Relaxed structures: TiMo3Se6Te2

In TiMo3Se6Te2, one Se atom in 12 (next to 3 Mo) was replaced by P, As or Br. All runs used one cell of 24 atoms, in which the atoms and the lattice relaxed.

TiMo3Se6Te2 (Imm2), relaxed in rVV10:
{"group": "Imm2", "cell": {"a": 3.449, "b": 26.557, "c": 6.012}, "sites": [["Mo", "2a", 0, 0, 0.3362], ["Mo", "4d", 0, 0.2502, 0.6611], ["Se", "4d", 0, 0.0617, 0.671], ["Se", "4d", 0, 0.1888, 0.3292], ["Se", "4d", 0, 0.4379, 0.6753], ["Te", "4d", 0, 0.3215, 0.3276], ["Ti", "2b", 0, 0.5, 0.3353]]}

TiMo3Se6Te2 (Imm2), relaxed in HSE06+D3(BJ):
{"group": "Imm2", "cell": {"a": 3.318, "b": 25.152, "c": 5.788}, "sites": [["Mo", "2b", 0, 0.5, 0.3355], ["Mo", "4d", 0, 0.2497, 0.6626], ["Se", "4d", 0, 0.0641, 0.6743], ["Se", "4d", 0, 0.3138, 0.3311], ["Se", "4d", 0, 0.4358, 0.6698], ["Te", "4d", 0, 0.1764, 0.3287], ["Ti", "2a", 0, 0, 0.3318]]}

P substituting for Se (next to 3 Mo) in TiMo3Se6Te2 (Imm2), 1 in 12, relaxed in r2SCAN+D3(BJ):
24
Lattice="-6.8099 0.0001 -0.0009 -3.4042 0.0017 5.9138 -1.703 13.1084 -2.9537" pbc="T T T"
Mo -6.81 13.104 -1.999
Se -8.516 11.499 -1.045
Se -5.104 11.498 -1.045
Mo -5.108 6.523 -0.947
Mo -1.703 6.511 -0.939
Mo -1.702 0.013 0.958
Se -8.513 4.932 1.028
P -5.108 5.22 1.036
Te -8.512 8.402 1.017
Te -5.108 8.405 1.026
Se -6.801 1.626 1.898
Se -3.413 1.625 1.898
Se -10.215 11.504 1.935
Se -6.809 11.512 1.939
Mo -6.817 6.515 2.01
Mo -3.398 6.515 2.011
Ti -6.811 0.006 3.926
Ti -3.402 0.007 3.927
Te -10.217 4.656 3.992
Te -6.808 4.656 3.993
Se -10.229 8.121 3.981
Se -6.796 8.121 3.981
Se -8.512 1.619 4.901
Se -5.106 1.623 4.896

P substituting for Se (next to 3 Mo) in TiMo3Se6Te2 (Imm2), 1 in 12, relaxed in rVV10:
24
Lattice="-6.9208 0.0001 -0.0015 -3.4591 -0.0009 6.0043 -1.7311 13.2413 -3.005" pbc="T T T"
Mo -6.922 13.229 -2.031
Se -8.656 11.591 -1.066
Se -5.188 11.591 -1.065
Mo -5.192 6.594 -0.965
Mo -1.73 6.582 -0.957
Mo -1.731 0.006 0.978
Se -8.649 4.97 1.04
P -5.189 5.274 1.047
Te -8.647 8.506 1.032
Te -5.19 8.511 1.04
Se -6.913 1.652 1.93
Se -3.469 1.652 1.929
Mo -6.926 6.583 2.038
Mo -3.453 6.584 2.038
Se -10.382 11.604 1.956
Se -6.92 11.614 1.96
Ti -6.923 -0.001 3.977
Ti -3.457 0.001 3.979
Te -10.383 4.689 4.049
Se -10.394 8.222 4.038
Se -6.906 8.221 4.039
Te -6.918 4.69 4.052
Se -8.651 1.638 4.975
Se -5.191 1.641 4.97

P substituting for Se (next to 3 Mo) in TiMo3Se6Te2 (Imm2), 1 in 12, relaxed in HSE06+D3(BJ):
24
Lattice="-6.6533 0.0004 -0.0002 -3.3265 -0.0027 5.7787 -1.6642 12.5666 -2.896" pbc="T T T"
Mo -6.655 12.559 -1.952
Se -8.324 10.955 -1.03
Se -4.984 10.955 -1.03
Mo -1.664 6.246 -0.922
Mo -4.991 6.254 -0.924
Mo -1.662 0.018 0.947
Se -8.317 4.648 0.996
P -4.99 4.892 1.004
Te -8.316 8.118 0.995
Te -4.991 8.114 1.003
Se -3.34 1.63 1.85
Se -6.639 1.632 1.851
Se -9.981 10.966 1.879
Se -6.653 10.977 1.884
Mo -6.659 6.237 1.956
Mo -3.321 6.238 1.954
Ti -6.655 0.008 3.829
Ti -3.324 0.008 3.83
Te -9.982 4.401 3.894
Te -6.653 4.4 3.896
Se -9.992 7.858 3.884
Se -6.643 7.857 3.884
Se -8.317 1.616 4.8
Se -4.989 1.619 4.788

As substituting for Se (next to 3 Mo) in TiMo3Se6Te2 (Imm2), 1 in 12, relaxed in r2SCAN+D3(BJ):
24
Lattice="-6.8108 0.0003 -0.0003 -3.4051 -0.0029 5.9233 -1.7035 13.0538 -2.9685" pbc="T T T"
Se -8.518 11.456 -1.064
Se -5.104 11.453 -1.063
Mo -5.109 6.506 -0.947
Mo -1.703 6.496 -0.929
Mo -5.106 0.01 0.954
Mo -1.703 0.025 0.955
Se -8.514 4.907 1.032
As -5.108 4.959 1.038
Te -8.514 8.388 1.023
Te -5.109 8.355 1.03
Se -6.802 1.635 1.896
Se -3.413 1.636 1.897
Se -10.217 11.461 1.924
Se -6.811 11.466 1.927
Mo -6.829 6.498 2.011
Mo -3.388 6.498 2.011
Ti -6.811 0.013 3.924
Ti -3.404 0.014 3.923
Te -10.217 4.647 3.991
Te -6.811 4.646 3.992
Se -10.228 8.093 3.99
Se -6.8 8.093 3.99
Se -8.513 1.624 4.909
Se -5.108 1.627 4.899

As substituting for Se (next to 3 Mo) in TiMo3Se6Te2 (Imm2), 1 in 12, relaxed in rVV10:
24
Lattice="-6.9142 0.0003 -0.0001 -3.457 -0.005 6.0167 -1.7291 13.1996 -3.0197" pbc="T T T"
Se -8.647 11.561 -1.079
Se -5.182 11.559 -1.078
Mo -5.187 6.588 -0.959
Mo -1.729 6.58 -0.951
Mo -5.184 0.003 0.977
Mo -1.729 0.018 0.977
Se -8.644 4.957 1.042
As -5.186 4.979 1.046
Te -8.643 8.499 1.038
Te -5.186 8.475 1.042
Se -6.906 1.661 1.934
Se -3.465 1.661 1.934
Mo -6.923 6.577 2.036
Mo -3.449 6.577 2.037
Se -10.372 11.575 1.95
Se -6.914 11.58 1.953
Ti -6.915 0.007 3.98
Ti -3.456 0.007 3.979
Te -10.37 4.69 4.048
Te -6.916 4.69 4.048
Se -10.382 8.203 4.049
Se -6.905 8.202 4.049
Se -8.642 1.642 4.988
Se -5.185 1.644 4.978

As substituting for Se (next to 3 Mo) in TiMo3Se6Te2 (Imm2), 1 in 12, relaxed in HSE06+D3(BJ):
24
Lattice="-6.6388 -0.0002 -0.0004 -3.3191 -0.0081 5.7883 -1.6594 12.5249 -2.9121" pbc="T T T"
Se -8.304 10.921 -1.041
Se -4.973 10.92 -1.039
Mo -4.979 6.245 -0.928
Mo -1.66 6.24 -0.92
Mo -4.978 0.006 0.949
Mo -1.661 0.026 0.949
Se -8.298 4.626 0.99
As -4.979 4.635 0.994
Te -8.297 8.112 0.992
Te -4.979 8.087 0.996
Se -6.627 1.636 1.86
Se -3.331 1.637 1.86
Mo -6.649 6.228 1.944
Mo -3.308 6.229 1.944
Se -9.958 10.931 1.876
Se -6.638 10.937 1.879
Ti -6.639 0.013 3.838
Ti -3.318 0.013 3.838
Te -9.956 4.395 3.88
Te -6.641 4.394 3.88
Se -9.966 7.834 3.884
Se -6.63 7.833 3.884
Se -8.298 1.62 4.814
Se -4.979 1.622 4.798

Br substituting for Se (next to 3 Mo) in TiMo3Se6Te2 (Imm2), 1 in 12, relaxed in r2SCAN+D3(BJ):
24
Lattice="-6.7789 0.0001 -0.0002 -3.3893 0.0027 5.9165 -1.6951 13.0641 -2.9525" pbc="T T T"
Mo -5.084 6.529 -0.995
Mo -1.695 6.549 -0.983
Se -8.474 11.469 -0.999
Se -5.084 11.47 -1
Mo -5.083 0.004 0.964
Mo -1.695 0.005 0.963
Se -8.474 4.935 0.978
Br -5.085 4.867 0.981
Te -8.474 8.416 1.007
Te -5.085 8.393 0.995
Se -6.779 1.604 1.951
Se -3.389 1.606 1.951
Mo -6.794 6.526 1.99
Mo -3.376 6.526 1.99
Se -10.169 11.445 1.974
Se -6.778 11.443 1.975
Se -10.154 8.146 3.935
Se -6.793 8.146 3.935
Ti -6.778 0.006 4.003
Ti -3.39 0.008 4.002
Te -10.174 4.655 3.956
Te -6.773 4.655 3.957
Se -8.473 1.638 4.928
Se -5.084 1.638 4.929

Br substituting for Se (next to 3 Mo) in TiMo3Se6Te2 (Imm2), 1 in 12, relaxed in rVV10:
24
Lattice="-6.893 -0.0002 -0.0001 -3.4464 0.0025 6.0114 -1.7229 13.2181 -3" pbc="T T T"
Mo -5.17 6.608 -1.008
Mo -1.724 6.628 -0.994
Se -8.616 11.587 -1.018
Se -5.169 11.588 -1.019
Mo -5.169 0.003 0.985
Mo -1.724 0.003 0.984
Br -5.17 4.913 1.002
Se -8.616 4.98 0.998
Te -8.616 8.528 1.028
Te -5.17 8.503 1.017
Se -6.893 1.638 1.98
Se -3.446 1.64 1.979
Mo -6.91 6.604 2.028
Mo -3.429 6.603 2.028
Se -10.34 11.576 2.001
Se -6.891 11.575 2.001
Ti -6.891 0.004 4.048
Ti -3.447 0.007 4.047
Te -10.345 4.697 4.025
Te -6.888 4.698 4.025
Se -10.325 8.256 4.003
Se -6.908 8.256 4.003
Se -8.616 1.658 5.002
Se -5.17 1.659 5.003

Br substituting for Se (next to 3 Mo) in TiMo3Se6Te2 (Imm2), 1 in 12, relaxed in HSE06+D3(BJ):
24
Lattice="-6.6261 -0.0011 0.0002 -3.3132 0.0014 5.7824 -1.6543 12.6413 -2.8867" pbc="T T T"
Mo -4.968 6.324 -0.975
Mo -1.655 6.338 -0.965
Se -8.281 11.046 -0.971
Se -4.967 11.048 -0.972
Mo -4.969 -0.002 0.94
Mo -1.657 0 0.939
Se -8.282 4.71 0.949
Br -4.969 4.664 0.951
Te -8.282 8.192 0.978
Te -4.969 8.179 0.968
Se -6.627 1.594 1.914
Se -3.313 1.596 1.913
Mo -6.636 6.314 1.937
Mo -3.302 6.315 1.936
Se -9.938 11.009 1.932
Se -6.623 11.008 1.933
Se -9.926 7.944 3.839
Se -6.637 7.945 3.839
Ti -6.625 0.001 3.929
Ti -3.315 0.004 3.928
Te -9.943 4.454 3.862
Te -6.619 4.455 3.862
Se -8.282 1.639 4.821
Se -4.97 1.641 4.822
